Relaxed structures: In3GaPAs3

In In3GaPAs3, every P atom was replaced by N or Sb. Each began in the structure of In3GaPAs3, and the atoms and the lattice relaxed within its symmetry.

In3GaPAs3 (Pmm2), relaxed in r2SCAN (VASP):
{"group": "Pmm2", "cell": {"a": 4.202, "b": 4.202, "c": 11.922}, "sites": [["As", "1a", 0, 0, 0.01], ["As", "1a", 0, 0, 0.4996], ["As", "1d", 0.5, 0.5, 0.2359], ["Ga", "1c", 0.5, 0, 0.1231], ["In", "1b", 0, 0.5, 0.3683], ["In", "1b", 0, 0.5, 0.8776], ["In", "1c", 0.5, 0, 0.6311], ["P", "1d", 0.5, 0.5, 0.7543]]}

In3GaPAs3 (Pmm2), relaxed in PBE+D3 (CP2K):
{"group": "Pmm2", "cell": {"a": 4.228, "b": 4.232, "c": 12.006}, "sites": [["As", "1a", 0, 0, 0.0093], ["As", "1a", 0, 0, 0.4999], ["As", "1d", 0.5, 0.5, 0.236], ["Ga", "1c", 0.5, 0, 0.1228], ["In", "1b", 0, 0.5, 0.3686], ["In", "1b", 0, 0.5, 0.8772], ["In", "1c", 0.5, 0, 0.6318], ["P", "1d", 0.5, 0.5, 0.7543]]}

In3GaNAs3 (Pmm2), relaxed in r2SCAN (VASP):
{"group": "Pmm2", "cell": {"a": 4.049, "b": 4.054, "c": 11.372}, "sites": [["As", "1a", 0, 0, 0.5202], ["As", "1a", 0, 0, 0.9901], ["As", "1d", 0.5, 0.5, 0.2344], ["Ga", "1c", 0.5, 0, 0.1118], ["In", "1b", 0, 0.5, 0.3789], ["In", "1b", 0, 0.5, 0.8467], ["In", "1c", 0.5, 0, 0.6631], ["N", "1d", 0.5, 0.5, 0.7549]]}

In3GaNAs3 (Pmm2), relaxed in PBE+D3 (CP2K):
{"group": "Pmm2", "cell": {"a": 4.078, "b": 4.083, "c": 11.46}, "sites": [["As", "1a", 0, 0, 0.5202], ["As", "1a", 0, 0, 0.9898], ["As", "1d", 0.5, 0.5, 0.2347], ["Ga", "1c", 0.5, 0, 0.1117], ["In", "1b", 0, 0.5, 0.3789], ["In", "1b", 0, 0.5, 0.8466], ["In", "1c", 0.5, 0, 0.6632], ["N", "1d", 0.5, 0.5, 0.7549]]}

In3GaSbAs3 (Pmm2), relaxed in PBEsol (VASP):
{"group": "Pmm2", "cell": {"a": 4.305, "b": 4.312, "c": 12.198}, "sites": [["As", "1a", 0, 0, 0.5131], ["As", "1a", 0, 0, 0.9774], ["As", "1d", 0.5, 0.5, 0.7635], ["Ga", "1b", 0, 0.5, 0.8705], ["In", "1b", 0, 0.5, 0.3886], ["In", "1c", 0.5, 0, 0.1031], ["In", "1c", 0.5, 0, 0.6383], ["Sb", "1d", 0.5, 0.5, 0.2455]]}

In3GaSbAs3 (Pmm2), relaxed in r2SCAN (VASP):
{"group": "Pmm2", "cell": {"a": 4.316, "b": 4.322, "c": 12.266}, "sites": [["As", "1a", 0, 0, 0.5134], ["As", "1a", 0, 0, 0.9773], ["As", "1d", 0.5, 0.5, 0.7633], ["Ga", "1b", 0, 0.5, 0.8702], ["In", "1b", 0, 0.5, 0.3889], ["In", "1c", 0.5, 0, 0.103], ["In", "1c", 0.5, 0, 0.6384], ["Sb", "1d", 0.5, 0.5, 0.2456]]}

In3GaSbAs3 (Pmm2), relaxed in PBE+D3 (CP2K):
{"group": "Pmm2", "cell": {"a": 4.347, "b": 4.357, "c": 12.317}, "sites": [["As", "1a", 0, 0, 0.5129], ["As", "1a", 0, 0, 0.9777], ["As", "1d", 0.5, 0.5, 0.7634], ["Ga", "1b", 0, 0.5, 0.8713], ["In", "1b", 0, 0.5, 0.3884], ["In", "1c", 0.5, 0, 0.1029], ["In", "1c", 0.5, 0, 0.6384], ["Sb", "1d", 0.5, 0.5, 0.2451]]}
